Relaxed structures: WTe3Se8

Hydrostatic pressure was applied to WTe3Se8. The atoms and the lattice relaxed at each pressure.

WTe3Se8 (R-3m), relaxed in rev-vdW-DF2 (CP2K):
{"group": "R-3m", "cell": {"a": 8.019, "c": 18.087}, "sites": [["Se", "6c", 0, 0, 0.2407], ["Se", "18h", 0.0368, 0.5184, 0.7498], ["Te", "9e", 0, 0.5, 0], ["W", "3a", 0, 0, 0]]}

WTe3Se8 (R-3m), at 1 GPa, relaxed in r2SCAN+rVV10 (our DFT code):
{"group": "R-3m", "cell": {"a": 7.85, "c": 17.748}, "sites": [["Se", "6c", 0, 0, 0.2408], ["Se", "18h", 0.0318, 0.5159, 0.7498], ["Te", "9e", 0, 0.5, 0], ["W", "3a", 0, 0, 0]]}

WTe3Se8 (R-3m), at 1 GPa, relaxed in rVV10 (our DFT code):
{"group": "R-3m", "cell": {"a": 8.024, "c": 17.684}, "sites": [["Se", "6c", 0, 0, 0.2389], ["Se", "18h", 0.034, 0.517, 0.752], ["Te", "9e", 0, 0.5, 0], ["W", "3a", 0, 0, 0]]}

WTe3Se8 (R-3m), at 2 GPa, relaxed in r2SCAN+rVV10 (our DFT code):
{"group": "R-3m", "cell": {"a": 7.813, "c": 17.466}, "sites": [["Se", "6c", 0, 0, 0.2393], ["Se", "18h", 0.0312, 0.5156, 0.7512], ["Te", "9e", 0, 0.5, 0], ["W", "3a", 0, 0, 0]]}

WTe3Se8 (R-3m), at 2 GPa, relaxed in rVV10 (our DFT code):
{"group": "R-3m", "cell": {"a": 7.98, "c": 17.443}, "sites": [["Se", "6c", 0, 0, 0.2376], ["Se", "18h", 0.0331, 0.5166, 0.7532], ["Te", "9e", 0, 0.5, 0], ["W", "3a", 0, 0, 0]]}

WTe3Se8 (R-3m), at 3 GPa, relaxed in r2SCAN+rVV10 (our DFT code):
{"group": "R-3m", "cell": {"a": 7.779, "c": 17.249}, "sites": [["Se", "6c", 0, 0, 0.2382], ["Se", "18h", 0.0306, 0.5153, 0.7524], ["Te", "9e", 0, 0.5, 0], ["W", "3a", 0, 0, 0]]}

WTe3Se8 (R-3m), at 3 GPa, relaxed in rVV10 (our DFT code):
{"group": "R-3m", "cell": {"a": 7.94, "c": 17.251}, "sites": [["Se", "6c", 0, 0, 0.2366], ["Se", "18h", 0.0324, 0.5162, 0.7543], ["Te", "9e", 0, 0.5, 0], ["W", "3a", 0, 0, 0]]}

WTe3Se8 (R-3m), at 4 GPa, relaxed in r2SCAN+rVV10 (our DFT code):
{"group": "R-3m", "cell": {"a": 7.747, "c": 17.072}, "sites": [["Se", "6c", 0, 0, 0.2372], ["Se", "18h", 0.03, 0.515, 0.7533], ["Te", "9e", 0, 0.5, 0], ["W", "3a", 0, 0, 0]]}

WTe3Se8 (R-3m), at 4 GPa, relaxed in rVV10 (our DFT code):
{"group": "R-3m", "cell": {"a": 7.902, "c": 17.094}, "sites": [["Se", "6c", 0, 0, 0.2357], ["Se", "18h", 0.0317, 0.5158, 0.7551], ["Te", "9e", 0, 0.5, 0], ["W", "3a", 0, 0, 0]]}

WTe3Se8 (R-3m), at 4 GPa, relaxed in rev-vdW-DF2 (CP2K):
{"group": "R-3m", "cell": {"a": 7.854, "c": 17.054}, "sites": [["Se", "6c", 0, 0, 0.2349], ["Se", "18h", 0.0337, 0.5169, 0.7553], ["Te", "9e", 0, 0.5, 0], ["W", "3a", 0, 0, 0]]}
